Relaxed structures: Ge3SiO8

One point defect at a time was put into Ge3SiO8: O vacancy (site 3 of 4); Ge vacancy (site 2 of 2). The perfect cell has 24 atoms. Its lattice was held, and the atoms relaxed.

A neutral O vacancy (site 3 of 4) in Ge3SiO8 (C2), 24-atom cell, relaxed in r2SCAN:
23
Lattice="0 7.0432 0 -7.05 0 0.0016 3.5233 -3.5216 7.0213" pbc="T T T"
Si -3.518 2.259 0.046
O -1.425 6.559 0.213
O -4.703 3.299 0.438
O 0.18 4.801 1.286
O -3.149 1.417 1.389
Ge -2.226 -0.015 1.698
Ge -5.745 3.567 1.791
O 0.339 2.137 2.023
O -3.379 5.782 2.072
O -1.199 0.14 3.105
O -5.01 3.978 3.323
Ge 0.12 1.227 3.492
Ge -3.571 4.958 3.594
O -2.205 3.865 3.759
O 1.583 0.395 3.911
O -0.234 2.194 4.899
O -3.575 -1.12 5.042
Ge -1.352 3.481 5.222
Ge 2.427 0.26 5.478
O -0.473 -2.226 5.859
O -2.476 2.869 6.394
O 1.276 -0.41 6.617
Si 3.326 2.029 6.927

A neutral O vacancy (site 3 of 4) in Ge3SiO8 (C2), 24-atom cell, relaxed in PBEsol:
23
Lattice="0 7.0582 0 -7.0666 0 0.0032 3.5301 -3.5291 7.0895" pbc="T T T"
Si -3.527 2.252 0.049
O -1.432 6.568 0.213
O -4.711 3.307 0.441
O 0.179 4.808 1.299
O -3.16 1.416 1.404
Ge -2.22 -0.017 1.716
Ge -5.746 3.576 1.811
O 0.341 2.142 2.04
O -3.386 5.791 2.088
O -1.201 0.14 3.14
O -5.028 3.996 3.359
Ge 0.119 1.244 3.526
Ge -3.581 4.985 3.63
O -2.216 3.873 3.795
O 1.586 0.397 3.949
O -0.23 2.203 4.952
O -3.574 -1.111 5.09
Ge -1.368 3.489 5.271
Ge 2.42 0.263 5.532
O -0.48 -2.231 5.914
O -2.484 2.865 6.456
O 1.282 -0.422 6.688
Si 3.331 2.022 6.997

A neutral Ge vacancy (site 2 of 2) in Ge3SiO8 (C2), 24-atom cell, spin-polarized, relaxed in r2SCAN:
{"group": "C2", "cell": {"a": 15.711, "b": 7.043, "c": 7.05, "beta": 116.63}, "sites": [["Ge", "2b", 0, 0.9748, 0.5], ["Ge", "4c", 0.1083, 0.2903, 0.8578], ["Ge", "4c", 0.1245, 0.7265, 0.3002], ["O", "4c", 0.0112, 0.2896, 0.1666], ["O", "4c", 0.0363, 0.8313, 0.3479], ["O", "4c", 0.0729, 0.5479, 0.101], ["O", "4c", 0.0966, 0.1106, 0.6722], ["O", "4c", 0.15, 0.4896, 0.7781], ["O", "4c", 0.178, 0.8752, 0.1879], ["O", "4c", 0.2025, 0.2271, 0.0968], ["O", "4c", 0.2141, 0.6117, 0.5122], ["Si", "4c", 0.2455, 0.5467, 0.7546]]}

A neutral Ge vacancy (site 2 of 2) in Ge3SiO8 (C2), 24-atom cell, spin-polarized, relaxed in PBEsol:
{"group": "C2", "cell": {"a": 15.839, "b": 7.058, "c": 7.067, "beta": 116.44}, "sites": [["Ge", "2b", 0, 0.9767, 0.5], ["Ge", "4c", 0.1088, 0.2898, 0.859], ["Ge", "4c", 0.1242, 0.7269, 0.3017], ["O", "4c", 0.0097, 0.2895, 0.1631], ["O", "4c", 0.0351, 0.8324, 0.3453], ["O", "4c", 0.072, 0.5468, 0.1037], ["O", "4c", 0.0972, 0.1108, 0.6713], ["O", "4c", 0.1503, 0.4899, 0.779], ["O", "4c", 0.1778, 0.8746, 0.1878], ["O", "4c", 0.2033, 0.2273, 0.0972], ["O", "4c", 0.2143, 0.612, 0.5125], ["Si", "4c", 0.2455, 0.5455, 0.7549]]}
